Relaxed structures: WRhPt

Films of WRhPt were cut with (100) or (110) faces. Each has the bulk's composition, and bare surfaces. The in-plane lattice was held at the bulk's, and all atoms relaxed.

WRhPt (I4mm), relaxed in PBEsol (VASP):
{"group": "I4mm", "cell": {"a": 2.754, "c": 11.603}, "sites": [["Pt", "2a", 0, 0, 0.3341], ["Rh", "2a", 0, 0, 0.6562], ["W", "2a", 0, 0, 0.0009]]}

The (100) surface of WRhPt (I4mm), 11.0 Å film, relaxed in r2SCAN (VASP):
24
Lattice="11.6773 0 0 0 2.7707 0 0 0 22.6137" pbc="T T F"
Rh 1.764 1.385 6.611
W 5.859 1.385 6.63
Pt 9.82 1.385 6.558
Pt 3.889 0 7.686
Rh 7.717 0 7.715
W 0.016 0 7.886
W 5.822 1.385 9.156
Rh 1.827 1.385 9.271
Pt 9.72 1.385 9.273
Pt 3.903 0 10.622
Rh 7.641 0 10.63
W 11.673 0 10.6
Rh 1.803 1.385 11.983
W 5.835 1.385 12.014
Pt 9.742 1.385 11.991
Pt 3.881 0 13.341
Rh 7.666 0 13.343
W 11.661 0 13.457
W 5.855 1.385 14.727
Rh 1.879 1.385 14.898
Pt 9.728 1.385 14.928
W 0.021 0 15.984
Rh 7.602 0 16.002
Pt 3.981 0 16.055

The (100) surface of WRhPt (I4mm), 11.0 Å film, relaxed in PBEsol (VASP):
24
Lattice="11.603 0 0 0 2.7541 0 0 0 22.6137" pbc="T T F"
Rh 1.769 1.377 6.63
W 5.825 1.377 6.648
Pt 9.733 1.377 6.59
Pt 3.869 0 7.722
Rh 7.662 0 7.755
W 0.016 0 7.884
W 5.786 1.377 9.186
Rh 1.815 1.377 9.274
Pt 9.663 1.377 9.285
Pt 3.867 0 10.625
Rh 7.605 0 10.634
W 11.6 0 10.615
Rh 1.803 1.377 11.98
W 5.799 1.377 11.999
Pt 9.668 1.377 11.988
Pt 3.862 0 13.329
Rh 7.617 0 13.34
W 11.587 0 13.428
W 5.817 1.377 14.729
Rh 1.861 1.377 14.859
Pt 9.67 1.377 14.891
W 0.023 0 15.966
Pt 3.932 0 16.024
Rh 7.57 0 15.984

The (110) surface of WRhPt (I4mm), 11.7 Å film, relaxed in r2SCAN (VASP):
18
Lattice="6.1585 -0.0163 0 -1.2366 3.718 0 0 0 22.7113" pbc="T T F"
Pt 1.779 0.592 6.481
Rh 3.245 3.144 6.47
W 5.48 1.823 6.582
W 0.016 0.005 8.386
Rh 3.81 1.267 8.414
Pt 1.224 2.472 8.412
Pt 1.836 0.611 10.384
W 5.537 1.842 10.381
Rh 3.212 3.133 10.372
Rh 3.83 1.274 12.339
Pt 1.218 2.47 12.328
W 4.919 3.701 12.33
Pt 1.842 0.613 14.299
W -0.602 1.864 14.325
Rh 3.191 3.126 14.297
W 4.861 3.682 16.129
Rh 3.863 1.285 16.241
Pt 1.161 2.451 16.23

The (110) surface of WRhPt (I4mm), 11.7 Å film, relaxed in PBEsol (VASP):
18
Lattice="6.1196 -0.0169 0 -1.2293 3.6958 0 0 0 22.7113" pbc="T T F"
Pt 1.795 0.597 6.523
Rh 3.204 3.118 6.511
W 5.446 1.811 6.598
W 0.015 0.005 8.404
Rh 3.78 1.257 8.432
Pt 1.217 2.457 8.43
Pt 1.83 0.609 10.389
W 5.501 1.83 10.385
Rh 3.181 3.111 10.379
Rh 3.796 1.263 12.332
Pt 1.216 2.457 12.322
W 4.887 3.678 12.326
Pt 1.832 0.609 14.281
W -0.599 1.853 14.308
Rh 3.166 3.105 14.279
W 4.832 3.659 16.113
Rh 3.819 1.27 16.2
Pt 1.181 2.445 16.188
